Relaxed structures: LiCuIn2Te4

Biaxial strain was applied to LiCuIn2Te4 in the (001) plane. Positive strain is tensile. The atoms and the rest of the lattice relaxed, so that the only stress is the imposed one.

LiCuIn2Te4 (I-4), +1% biaxial strain in the (001) plane, relaxed in PBEsol:
{"group": "I-4", "cell": {"a": 6.316, "c": 12.458}, "sites": [["Cu", "2c", 0, 0.5, 0.25], ["In", "2b", 0, 0, 0.5], ["In", "2d", 0, 0.5, 0.75], ["Li", "2a", 0, 0, 0], ["Te", "8g", 0.2262, 0.7393, 0.1295]]}

LiCuIn2Te4 (I-4), +2% biaxial strain in the (001) plane, relaxed in PBEsol:
{"group": "I-4", "cell": {"a": 6.379, "c": 12.307}, "sites": [["Cu", "2c", 0, 0.5, 0.25], ["In", "2b", 0, 0, 0.5], ["In", "2d", 0, 0.5, 0.75], ["Li", "2a", 0, 0, 0], ["Te", "8g", 0.2274, 0.7386, 0.1296]]}

LiCuIn2Te4 (I-4), +3% biaxial strain in the (001) plane, relaxed in PBEsol:
{"group": "I-4", "cell": {"a": 6.441, "c": 12.155}, "sites": [["Cu", "2c", 0, 0.5, 0.25], ["In", "2b", 0, 0, 0.5], ["In", "2d", 0, 0.5, 0.75], ["Li", "2a", 0, 0, 0], ["Te", "8g", 0.2287, 0.738, 0.1298]]}

LiCuIn2Te4 (I-4), +3% biaxial strain in the (001) plane, other dimensions held, relaxed in PBEsol:
{"group": "I-4", "cell": {"a": 6.441, "c": 12.605}, "sites": [["Cu", "2c", 0, 0.5, 0.25], ["In", "2b", 0, 0, 0.5], ["In", "2d", 0, 0.5, 0.75], ["Li", "2a", 0, 0, 0], ["Te", "8g", 0.2304, 0.7362, 0.1308]]}
